Relaxed structures: Ti2MnFe

The Mn and Fe atoms of Ti2MnFe were arranged in different patterns on the sites that they share. All patterns used one cell of 16 atoms with 8 of these sites, and the atoms and the lattice relaxed.

Ti2MnFe (Fm-3m), spin-polarized, relaxed in PBEsol (VASP):
{"group": "Fm-3m", "cell": {"a": 5.849}, "sites": [["Fe", "4b", 0, 0, 0.5], ["Mn", "4a", 0, 0, 0], ["Ti", "8c", 0.25, 0.25, 0.25]]}

Ti2MnFe (Fm-3m), spin-polarized, relaxed in LDA (our DFT code) (doubtful):
{"group": "Fm-3m", "cell": {"a": 5.787}, "sites": [["Fe", "4b", 0, 0, 0.5], ["Mn", "4a", 0, 0, 0], ["Ti", "8c", 0.25, 0.25, 0.25]]}

Ti2MnFe (P4/mmm), P4/mmm order with 67% unlike pairs, spin-polarized, relaxed in PBEsol (VASP):
{"group": "P4/mmm", "cell": {"a": 4.14, "c": 2.922}, "sites": [["Fe", "1c", 0.5, 0.5, 0], ["Mn", "1a", 0, 0, 0], ["Ti", "2e", 0, 0.5, 0.5]]}

Ti2MnFe (P4/mmm), P4/mmm order with 67% unlike pairs, spin-polarized, relaxed in LDA (our DFT code) (doubtful):
{"group": "P4/mmm", "cell": {"a": 4.096, "c": 2.89}, "sites": [["Fe", "1c", 0.5, 0.5, 0], ["Mn", "1a", 0, 0, 0], ["Ti", "2e", 0, 0.5, 0.5]]}

Ti2MnFe (P4/mmm), P4/mmm order with 67% unlike pairs, spin-polarized, relaxed in r2SCAN (our DFT code) (doubtful):
{"group": "P4/mmm", "cell": {"a": 4.199, "c": 2.957}, "sites": [["Fe", "1c", 0.5, 0.5, 0], ["Mn", "1a", 0, 0, 0], ["Ti", "2e", 0, 0.5, 0.5]]}

Ti2MnFe (Pm-3m), spin-polarized, relaxed in LDA (our DFT code) (doubtful):
{"group": "Pm-3m", "cell": {"a": 5.79}, "sites": [["Fe", "1b", 0.5, 0.5, 0.5], ["Fe", "3c", 0, 0.5, 0.5], ["Mn", "1a", 0, 0, 0], ["Mn", "3d", 0, 0, 0.5], ["Ti", "8g", 0.2497, 0.2497, 0.2497]]}

Ti2MnFe (Pm-3m), spin-polarized, relaxed in r2SCAN (our DFT code) (doubtful):
{"group": "Pm-3m", "cell": {"a": 5.936}, "sites": [["Fe", "1b", 0.5, 0.5, 0.5], ["Fe", "3c", 0, 0.5, 0.5], ["Mn", "1a", 0, 0, 0], ["Mn", "3d", 0, 0, 0.5], ["Ti", "8g", 0.252, 0.252, 0.252]]}

Ti2MnFe (P4/mmm), P4/mmm order with 33% unlike pairs, spin-polarized, relaxed in PBEsol (VASP):
{"group": "P4/mmm", "cell": {"a": 2.926, "c": 5.863}, "sites": [["Fe", "1b", 0, 0, 0.5], ["Mn", "1a", 0, 0, 0], ["Ti", "2h", 0.5, 0.5, 0.2499]]}

Ti2MnFe (P4/mmm), P4/mmm order with 33% unlike pairs, spin-polarized, relaxed in LDA (our DFT code) (doubtful):
{"group": "P4/mmm", "cell": {"a": 2.894, "c": 5.799}, "sites": [["Fe", "1b", 0, 0, 0.5], ["Mn", "1a", 0, 0, 0], ["Ti", "2h", 0.5, 0.5, 0.2492]]}

Ti2MnFe (P4/mmm), P4/mmm order with 33% unlike pairs, spin-polarized, relaxed in r2SCAN (our DFT code) (doubtful):
{"group": "P4/mmm", "cell": {"a": 2.962, "c": 5.972}, "sites": [["Fe", "1b", 0, 0, 0.5], ["Mn", "1a", 0, 0, 0], ["Ti", "2h", 0.5, 0.5, 0.2535]]}
